Relaxed structures: Ni3Al

A uniaxial stress strained Ni3Al along [001]. Positive strain is tensile. The atoms and the rest of the lattice relaxed, so that the only stress is the imposed one.

Ni3Al (Pm-3m), +0.8% uniaxial strain along [001], spin-polarized, relaxed in PBEsol (VASP):
{"group": "P4/mmm", "cell": {"a": 3.508, "c": 3.547}, "sites": [["Al", "1a", 0, 0, 0], ["Ni", "1c", 0.5, 0.5, 0], ["Ni", "2e", 0, 0.5, 0.5]]}

Ni3Al (Pm-3m), +1.6% uniaxial strain along [001], spin-polarized, relaxed in PBEsol (VASP):
{"group": "P4/mmm", "cell": {"a": 3.498, "c": 3.575}, "sites": [["Al", "1a", 0, 0, 0], ["Ni", "1c", 0.5, 0.5, 0], ["Ni", "2e", 0, 0.5, 0.5]]}

Ni3Al (Pm-3m), +2.4% uniaxial strain along [001], spin-polarized, relaxed in PBEsol (VASP):
{"group": "P4/mmm", "cell": {"a": 3.488, "c": 3.603}, "sites": [["Al", "1a", 0, 0, 0], ["Ni", "1c", 0.5, 0.5, 0], ["Ni", "2e", 0, 0.5, 0.5]]}

Ni3Al (Pm-3m), +2.4% uniaxial strain along [001], other dimensions held, spin-polarized, relaxed in PBEsol (VASP):
{"group": "P4/mmm", "cell": {"a": 3.519, "c": 3.603}, "sites": [["Al", "1a", 0, 0, 0], ["Ni", "1c", 0.5, 0.5, 0], ["Ni", "2e", 0, 0.5, 0.5]]}
